Relaxed structures: BaB2HfO6

In BaB2HfO6, every B atom was replaced by Al, P or Ga. Each began in the structure of BaB2HfO6, and the atoms and the lattice relaxed within its symmetry.

BaB2HfO6 (R-3), relaxed in PBEsol (VASP):
{"group": "R-3", "cell": {"a": 5.144, "c": 16.75}, "sites": [["B", "6c", 0, 0, 0.2381], ["Ba", "3a", 0, 0, 0], ["Hf", "3b", 0, 0, 0.5], ["O", "18f", 0.0317, 0.4574, 0.9064]]}

BaB2HfO6 (R-3), relaxed in LDA (GPAW):
{"group": "R-3", "cell": {"a": 5.125, "c": 16.445}, "sites": [["B", "6c", 0, 0, 0.2394], ["Ba", "3a", 0, 0, 0], ["Hf", "3b", 0, 0, 0.5], ["O", "18f", 0.0319, 0.4622, 0.9075]]}

BaB2HfO6 (R-3), relaxed in rSCAN (VASP):
{"group": "R-3", "cell": {"a": 5.152, "c": 16.77}, "sites": [["B", "6c", 0, 0, 0.238], ["Ba", "3a", 0, 0, 0], ["Hf", "3b", 0, 0, 0.5], ["O", "18f", 0.0324, 0.4639, 0.9062]]}

BaB2HfO6 (R-3), relaxed in mBEEF (VASP):
{"group": "R-3", "cell": {"a": 5.146, "c": 17.157}, "sites": [["B", "6c", 0, 0, 0.2361], ["Ba", "3a", 0, 0, 0], ["Hf", "3b", 0, 0, 0.5], ["O", "18f", 0.0327, 0.5718, 0.9046]]}

BaB2HfO6 (R-3), relaxed in LC-ωPBE (VASP):
{"group": "R-3", "cell": {"a": 5.147, "c": 16.916}, "sites": [["B", "6c", 0, 0, 0.2373], ["Ba", "3a", 0, 0, 0], ["Hf", "3b", 0, 0, 0.5], ["O", "18f", 0.0326, 0.4611, 0.9055]]}

BaB2HfO6 (R-3), relaxed in HSE06 (VASP):
{"group": "R-3", "cell": {"a": 5.139, "c": 17.067}, "sites": [["B", "6c", 0, 0, 0.2367], ["Ba", "3a", 0, 0, 0], ["Hf", "3b", 0, 0, 0.5], ["O", "18f", 0.0329, 0.4582, 0.9051]]}

BaB2HfO6 (R-3), relaxed in WC (SIESTA):
{"group": "R-3", "cell": {"a": 5.15, "c": 16.795}, "sites": [["B", "6c", 0, 0, 0.2377], ["Ba", "3a", 0, 0, 0], ["Hf", "3b", 0, 0, 0.5], ["O", "18f", 0.031, 0.5752, 0.9065]]}

BaAl2HfO6 (R-3), relaxed in PBEsol (VASP):
{"group": "R-3", "cell": {"a": 5.119, "c": 18.704}, "sites": [["Al", "6c", 0, 0, 0.1736], ["Ba", "3a", 0, 0, 0], ["Hf", "3b", 0, 0, 0.5], ["O", "18f", 0.0052, 0.6495, 0.5541]]}

BaAl2HfO6 (R-3), relaxed in mBEEF (VASP):
{"group": "R-3", "cell": {"a": 5.11, "c": 18.868}, "sites": [["Al", "6c", 0, 0, 0.1736], ["Ba", "3a", 0, 0, 0], ["Hf", "3b", 0, 0, 0.5], ["O", "18f", 0.0037, 0.6488, 0.5532]]}

BaAl2HfO6 (R-3), relaxed in LC-ωPBE (VASP):
{"group": "R-3", "cell": {"a": 5.107, "c": 18.84}, "sites": [["Al", "6c", 0, 0, 0.1733], ["Ba", "3a", 0, 0, 0], ["Hf", "3b", 0, 0, 0.5], ["O", "18f", 0.0046, 0.6492, 0.5533]]}

BaAl2HfO6 (R-3), relaxed in HSE06 (VASP):
{"group": "R-3", "cell": {"a": 5.115, "c": 18.816}, "sites": [["Al", "6c", 0, 0, 0.1735], ["Ba", "3a", 0, 0, 0], ["Hf", "3b", 0, 0, 0.5], ["O", "18f", 0.0045, 0.3555, 0.5534]]}

BaP2HfO6 (R-3), relaxed in PBEsol (VASP) (doubtful: two programs disagree under PBEsol):
{"group": "R-3", "cell": {"a": 5.055, "c": 19.917}, "sites": [["Ba", "3a", 0, 0, 0], ["Hf", "3b", 0, 0, 0.5], ["O", "18f", 0.0251, 0.6273, 0.8944], ["P", "6c", 0, 0, 0.2594]]}

BaP2HfO6 (R-3), relaxed in mBEEF (VASP):
{"group": "R-3", "cell": {"a": 5.081, "c": 20.498}, "sites": [["Ba", "3a", 0, 0, 0], ["Hf", "3b", 0, 0, 0.5], ["O", "18f", 0.0261, 0.4072, 0.8926], ["P", "6c", 0, 0, 0.2557]]}

BaP2HfO6 (R-3), relaxed in LC-ωPBE (VASP):
{"group": "R-3", "cell": {"a": 5.032, "c": 20.256}, "sites": [["Ba", "3a", 0, 0, 0], ["Hf", "3b", 0, 0, 0.5], ["O", "18f", 0.0269, 0.626, 0.8935], ["P", "6c", 0, 0, 0.2573]]}

BaP2HfO6 (R-3), relaxed in HSE06 (VASP):
{"group": "R-3", "cell": {"a": 5.056, "c": 20.333}, "sites": [["Ba", "3a", 0, 0, 0], ["Hf", "3b", 0, 0, 0.5], ["O", "18f", 0.0263, 0.6235, 0.8934], ["P", "6c", 0, 0, 0.2569]]}

BaGa2HfO6 (R-3), relaxed in PBEsol (VASP):
{"group": "R-3", "cell": {"a": 5.246, "c": 18.71}, "sites": [["Ba", "3a", 0, 0, 0], ["Ga", "6c", 0, 0, 0.177], ["Hf", "3b", 0, 0, 0.5], ["O", "18f", 0.0059, 0.6795, 0.8898]]}

BaGa2HfO6 (R-3), relaxed in LDA (GPAW):
{"group": "R-3", "cell": {"a": 5.225, "c": 18.68}, "sites": [["Ba", "3a", 0, 0, 0], ["Ga", "6c", 0, 0, 0.1752], ["Hf", "3b", 0, 0, 0.5], ["O", "18f", 0.0048, 0.3241, 0.8897]]}

BaGa2HfO6 (R-3), relaxed in rSCAN (VASP):
{"group": "R-3", "cell": {"a": 5.247, "c": 18.847}, "sites": [["Ba", "3a", 0, 0, 0], ["Ga", "6c", 0, 0, 0.1766], ["Hf", "3b", 0, 0, 0.5], ["O", "18f", 0.0064, 0.3267, 0.8889]]}

BaGa2HfO6 (R-3), relaxed in LC-ωPBE (VASP):
{"group": "R-3", "cell": {"a": 5.227, "c": 18.836}, "sites": [["Ba", "3a", 0, 0, 0], ["Ga", "6c", 0, 0, 0.1767], ["Hf", "3b", 0, 0, 0.5], ["O", "18f", 0.0061, 0.6591, 0.5552]]}

BaGa2HfO6 (R-3), relaxed in HSE06 (VASP):
{"group": "R-3", "cell": {"a": 5.25, "c": 18.822}, "sites": [["Ba", "3a", 0, 0, 0], ["Ga", "6c", 0, 0, 0.1769], ["Hf", "3b", 0, 0, 0.5], ["O", "18f", 0.0062, 0.3268, 0.8889]]}

BaGa2HfO6 (R-3), relaxed in WC (SIESTA):
{"group": "R-3", "cell": {"a": 5.266, "c": 18.821}, "sites": [["Ba", "3a", 0, 0, 0], ["Ga", "6c", 0, 0, 0.1766], ["Hf", "3b", 0, 0, 0.5], ["O", "18f", 0.0047, 0.3256, 0.8898]]}

BaP2HfO6 (R-3m), held on the lattice of BaB2HfO6, relaxed in r2SCAN (VASP):
{"group": "R-3m", "cell": {"a": 5.161, "c": 16.818}, "sites": [["Ba", "3a", 0, 0, 0], ["Hf", "3b", 0, 0, 0.5], ["O", "18h", 0.0154, 0.5077, 0.9138], ["P", "6c", 0, 0, 0.2057]]}

BaP2HfO6 (R-3m), held on the lattice of BaB2HfO6, relaxed in PBEsol (VASP):
{"group": "R-3m", "cell": {"a": 5.144, "c": 16.75}, "sites": [["Ba", "3a", 0, 0, 0], ["Hf", "3b", 0, 0, 0.5], ["O", "18h", 0.0139, 0.5069, 0.9147], ["P", "6c", 0, 0, 0.2051]]}

BaP2HfO6 (R-3m), held on the lattice of BaB2HfO6, relaxed in mBEEF (VASP):
{"group": "R-3m", "cell": {"a": 5.146, "c": 17.157}, "sites": [["Ba", "3a", 0, 0, 0], ["Hf", "3b", 0, 0, 0.5], ["O", "18h", 0.0154, 0.5077, 0.9123], ["P", "6c", 0, 0, 0.2053]]}

BaP2HfO6 (R-3m), held on the lattice of BaB2HfO6, relaxed in LC-ωPBE (VASP):
{"group": "R-3m", "cell": {"a": 5.146, "c": 16.922}, "sites": [["Ba", "3a", 0, 0, 0], ["Hf", "3b", 0, 0, 0.5], ["O", "18h", 0.016, 0.508, 0.9127], ["P", "6c", 0, 0, 0.2053]]}

BaP2HfO6 (R-3m), held on the lattice of BaB2HfO6, relaxed in HSE06 (VASP):
{"group": "R-3m", "cell": {"a": 5.138, "c": 17.07}, "sites": [["Ba", "3a", 0, 0, 0], ["Hf", "3b", 0, 0, 0.5], ["O", "18h", 0.0152, 0.5076, 0.9129], ["P", "6c", 0, 0, 0.2056]]}
